Relaxed structures: HfTiSnS6

One point defect at a time was put into HfTiSnS6: S vacancy (site 1 of 6); Sn-on-Ti antisite; Hf vacancy. The perfect cell has 36 atoms. Its lattice was held, and the atoms relaxed.

HfTiSnS6 (P3m1), relaxed in r2SCAN+D3(BJ):
{"group": "P3m1", "cell": {"a": 3.574, "c": 17.515}, "sites": [["Hf", "1a", 0, 0, 0.3377], ["S", "1b", "1/3", "2/3", 0.0817], ["S", "1b", "1/3", "2/3", 0.421], ["S", "1b", "1/3", "2/3", 0.7419], ["S", "1c", "2/3", "1/3", 0.2543], ["S", "1c", "2/3", "1/3", 0.5896], ["S", "1c", "2/3", "1/3", 0.9115], ["Sn", "1a", 0, 0, 0.9966], ["Ti", "1a", 0, 0, 0.6657]]}

HfTiSnS6 (P3m1), relaxed in rVV10:
{"group": "P3m1", "cell": {"a": 3.626, "c": 17.433}, "sites": [["Hf", "1a", 0, 0, 0.6625], ["S", "1b", "1/3", "2/3", 0.2569], ["S", "1b", "1/3", "2/3", 0.578], ["S", "1b", "1/3", "2/3", 0.9159], ["S", "1c", "2/3", "1/3", 0.091], ["S", "1c", "2/3", "1/3", 0.4111], ["S", "1c", "2/3", "1/3", 0.7471], ["Sn", "1a", 0, 0, 0.0034], ["Ti", "1a", 0, 0, 0.3341]]}

HfTiSnS6 (P3m1), relaxed in r2SCAN+D3(BJ)-ATM:
{"group": "P3m1", "cell": {"a": 3.578, "c": 17.653}, "sites": [["Hf", "1a", 0, 0, 0.3378], ["S", "1b", "1/3", "2/3", 0.081], ["S", "1b", "1/3", "2/3", 0.4204], ["S", "1b", "1/3", "2/3", 0.7411], ["S", "1c", "2/3", "1/3", 0.2551], ["S", "1c", "2/3", "1/3", 0.5901], ["S", "1c", "2/3", "1/3", 0.9122], ["Sn", "1a", 0, 0, 0.9966], ["Ti", "1a", 0, 0, 0.6656]]}

A neutral S vacancy (site 1 of 6) in HfTiSnS6 (P3m1), 36-atom cell, relaxed in r2SCAN+D3(BJ):
{"group": "P3m1", "cell": {"a": 7.149, "c": 17.515}, "sites": [["Hf", "1b", "1/3", "2/3", 0.3358], ["Hf", "3d", 0.3335, 0.1667, 0.3372], ["S", "1a", 0, 0, 0.4204], ["S", "1a", 0, 0, 0.7414], ["S", "1c", "2/3", "1/3", 0.2538], ["S", "1c", "2/3", "1/3", 0.5893], ["S", "1c", "2/3", "1/3", 0.9167], ["S", "3d", 0.0009, 0.5004, 0.7419], ["S", "3d", 0.0012, 0.5006, 0.4199], ["S", "3d", 0.0016, 0.5008, 0.0839], ["S", "3d", 0.166, 0.332, 0.2531], ["S", "3d", 0.1662, 0.3324, 0.5894], ["S", "3d", 0.1683, 0.3367, 0.9098], ["Sn", "1b", "1/3", "2/3", 0.9973], ["Sn", "3d", 0.3261, 0.163, 0.9977], ["Ti", "1b", "1/3", "2/3", 0.6584], ["Ti", "3d", 0.3386, 0.1693, 0.6679]]}

A neutral S vacancy (site 1 of 6) in HfTiSnS6 (P3m1), 36-atom cell, relaxed in rVV10:
{"group": "P3m1", "cell": {"a": 7.251, "c": 17.433}, "sites": [["Hf", "1b", "1/3", "2/3", 0.3358], ["Hf", "3d", 0.3336, 0.1668, 0.3374], ["S", "1a", 0, 0, 0.4216], ["S", "1a", 0, 0, 0.7424], ["S", "1c", "2/3", "1/3", 0.2528], ["S", "1c", "2/3", "1/3", 0.5889], ["S", "1c", "2/3", "1/3", 0.9109], ["S", "3d", 0.0008, 0.5004, 0.7434], ["S", "3d", 0.0012, 0.5006, 0.4211], ["S", "3d", 0.0012, 0.5006, 0.0871], ["S", "3d", 0.1659, 0.3319, 0.252], ["S", "3d", 0.1661, 0.3323, 0.5886], ["S", "3d", 0.1701, 0.3401, 0.908], ["Sn", "1b", "1/3", "2/3", 0.9994], ["Sn", "3d", 0.3336, 0.1668, 0.9958], ["Ti", "1b", "1/3", "2/3", 0.6547], ["Ti", "3d", 0.3416, 0.1708, 0.6697]]}

A neutral S vacancy (site 1 of 6) in HfTiSnS6 (P3m1), 36-atom cell, relaxed in r2SCAN+D3(BJ)-ATM:
{"group": "P3m1", "cell": {"a": 7.157, "c": 17.653}, "sites": [["Hf", "1b", "1/3", "2/3", 0.3361], ["Hf", "3d", 0.3335, 0.1667, 0.3373], ["S", "1a", 0, 0, 0.4198], ["S", "1a", 0, 0, 0.7407], ["S", "1c", "2/3", "1/3", 0.2546], ["S", "1c", "2/3", "1/3", 0.5899], ["S", "1c", "2/3", "1/3", 0.9171], ["S", "3d", 0.001, 0.5005, 0.7413], ["S", "3d", 0.0011, 0.5005, 0.4194], ["S", "3d", 0.0016, 0.5008, 0.0831], ["S", "3d", 0.1661, 0.3321, 0.2539], ["S", "3d", 0.1662, 0.3323, 0.5899], ["S", "3d", 0.1684, 0.3368, 0.9104], ["Sn", "1b", "1/3", "2/3", 0.9973], ["Sn", "3d", 0.3265, 0.1632, 0.9975], ["Ti", "1b", "1/3", "2/3", 0.6585], ["Ti", "3d", 0.3385, 0.1692, 0.6678]]}

A neutral Sn-on-Ti antisite in HfTiSnS6 (P3m1), 36-atom cell, relaxed in r2SCAN+D3(BJ):
{"group": "P3m1", "cell": {"a": 7.149, "c": 17.515}, "sites": [["Hf", "1a", 0, 0, 0.337], ["Hf", "3d", 0.0001, 0.5001, 0.3366], ["S", "1b", "1/3", "2/3", 0.2533], ["S", "1b", "1/3", "2/3", 0.59], ["S", "1b", "1/3", "2/3", 0.9128], ["S", "1c", "2/3", "1/3", 0.0829], ["S", "1c", "2/3", "1/3", 0.4198], ["S", "1c", "2/3", "1/3", 0.7431], ["S", "3d", 0.1666, 0.3333, 0.0828], ["S", "3d", 0.1669, 0.3338, 0.4201], ["S", "3d", 0.1719, 0.3438, 0.7442], ["S", "3d", 0.333, 0.1665, 0.2534], ["S", "3d", 0.3335, 0.1667, 0.9126], ["S", "3d", 0.3483, 0.1741, 0.5862], ["Sn", "1a", 0, 0, 0.6627], ["Sn", "1a", 0, 0, 0.9976], ["Sn", "3d", 0.5001, 0.0001, 0.9977], ["Ti", "3d", 0.0008, 0.5004, 0.6667]]}

A neutral Sn-on-Ti antisite in HfTiSnS6 (P3m1), 36-atom cell, relaxed in rVV10:
{"group": "P3m1", "cell": {"a": 7.251, "c": 17.433}, "sites": [["Hf", "1a", 0, 0, 0.3371], ["Hf", "3d", 0.0002, 0.5001, 0.3367], ["S", "1b", "1/3", "2/3", 0.252], ["S", "1b", "1/3", "2/3", 0.588], ["S", "1b", "1/3", "2/3", 0.9103], ["S", "1c", "2/3", "1/3", 0.0852], ["S", "1c", "2/3", "1/3", 0.4208], ["S", "1c", "2/3", "1/3", 0.7442], ["S", "3d", 0.1665, 0.333, 0.085], ["S", "3d", 0.1669, 0.3338, 0.4213], ["S", "3d", 0.1747, 0.3493, 0.7459], ["S", "3d", 0.333, 0.1665, 0.2523], ["S", "3d", 0.3338, 0.1669, 0.9098], ["S", "3d", 0.3518, 0.1759, 0.5855], ["Sn", "1a", 0, 0, 0.664], ["Sn", "1a", 0, 0, 0.997], ["Sn", "3d", 0.5001, 0.0002, 0.9975], ["Ti", "3d", 0.0007, 0.5004, 0.6665]]}

A neutral Sn-on-Ti antisite in HfTiSnS6 (P3m1), 36-atom cell, relaxed in r2SCAN+D3(BJ)-ATM:
{"group": "P3m1", "cell": {"a": 7.157, "c": 17.653}, "sites": [["Hf", "1a", 0, 0, 0.3369], ["Hf", "3d", 0.0001, 0.5, 0.3366], ["S", "1b", "1/3", "2/3", 0.2539], ["S", "1b", "1/3", "2/3", 0.5905], ["S", "1b", "1/3", "2/3", 0.9135], ["S", "1c", "2/3", "1/3", 0.0822], ["S", "1c", "2/3", "1/3", 0.4191], ["S", "1c", "2/3", "1/3", 0.7423], ["S", "3d", 0.1666, 0.3333, 0.0821], ["S", "3d", 0.1668, 0.3337, 0.4193], ["S", "3d", 0.172, 0.3439, 0.7436], ["S", "3d", 0.3331, 0.1666, 0.2541], ["S", "3d", 0.3335, 0.1667, 0.9133], ["S", "3d", 0.3478, 0.1739, 0.5868], ["Sn", "1a", 0, 0, 0.6631], ["Sn", "1a", 0, 0, 0.9977], ["Sn", "3d", 0.5, 0.0001, 0.9978], ["Ti", "3d", 0.0007, 0.5003, 0.6665]]}

A neutral Hf vacancy in HfTiSnS6 (P3m1), 36-atom cell, spin-polarized, relaxed in r2SCAN+D3(BJ):
{"group": "P3m1", "cell": {"a": 7.149, "c": 17.515}, "sites": [["Hf", "3d", 0.501, 0.002, 0.336], ["S", "1b", "1/3", "2/3", 0.2524], ["S", "1b", "1/3", "2/3", 0.5866], ["S", "1b", "1/3", "2/3", 0.9123], ["S", "1c", "2/3", "1/3", 0.0833], ["S", "1c", "2/3", "1/3", 0.4211], ["S", "1c", "2/3", "1/3", 0.7396], ["S", "3d", 0.1665, 0.3329, 0.0827], ["S", "3d", 0.1668, 0.3337, 0.7397], ["S", "3d", 0.1757, 0.3514, 0.4229], ["S", "3d", 0.3197, 0.1599, 0.2592], ["S", "3d", 0.3338, 0.1669, 0.9124], ["S", "3d", 0.3339, 0.1669, 0.5877], ["Sn", "1a", 0, 0, 0.9976], ["Sn", "3d", 0.0002, 0.5001, 0.9979], ["Ti", "1a", 0, 0, 0.6604], ["Ti", "3d", 0.0014, 0.5007, 0.6646]]}

A neutral Hf vacancy in HfTiSnS6 (P3m1), 36-atom cell, spin-polarized, relaxed in rVV10 (doubtful):
{"group": "P3m1", "cell": {"a": 7.251, "c": 17.433}, "sites": [["Hf", "3d", 0.5001, 0.0002, 0.3375], ["S", "1b", "1/3", "2/3", 0.2518], ["S", "1b", "1/3", "2/3", 0.5844], ["S", "1b", "1/3", "2/3", 0.9119], ["S", "1c", "2/3", "1/3", 0.0881], ["S", "1c", "2/3", "1/3", 0.4239], ["S", "1c", "2/3", "1/3", 0.7392], ["S", "3d", 0.1665, 0.333, 0.0876], ["S", "3d", 0.1666, 0.3332, 0.7397], ["S", "3d", 0.1676, 0.3352, 0.419], ["S", "3d", 0.3335, 0.1668, 0.9119], ["S", "3d", 0.3341, 0.167, 0.2569], ["S", "3d", 0.3343, 0.1671, 0.5854], ["Sn", "1a", 0, 0, 0], ["Sn", "3d", 0.0002, 0.5001, 0.0001], ["Ti", "1a", 0, 0, 0.6543], ["Ti", "3d", 0.0056, 0.5028, 0.665]]}

A neutral Hf vacancy in HfTiSnS6 (P3m1), 36-atom cell, spin-polarized, relaxed in r2SCAN+D3(BJ)-ATM:
{"group": "P3m1", "cell": {"a": 7.157, "c": 17.653}, "sites": [["Hf", "3d", 0.501, 0.002, 0.3361], ["S", "1b", "1/3", "2/3", 0.2533], ["S", "1b", "1/3", "2/3", 0.587], ["S", "1b", "1/3", "2/3", 0.9131], ["S", "1c", "2/3", "1/3", 0.0826], ["S", "1c", "2/3", "1/3", 0.4206], ["S", "1c", "2/3", "1/3", 0.7387], ["S", "3d", 0.1664, 0.3329, 0.0821], ["S", "3d", 0.1668, 0.3336, 0.7388], ["S", "3d", 0.1762, 0.3524, 0.4227], ["S", "3d", 0.32, 0.16, 0.2599], ["S", "3d", 0.3339, 0.1669, 0.9131], ["S", "3d", 0.3339, 0.167, 0.5881], ["Sn", "1a", 0, 0, 0.9977], ["Sn", "3d", 0.0002, 0.5001, 0.998], ["Ti", "1a", 0, 0, 0.6597], ["Ti", "3d", 0.0018, 0.5009, 0.6645]]}
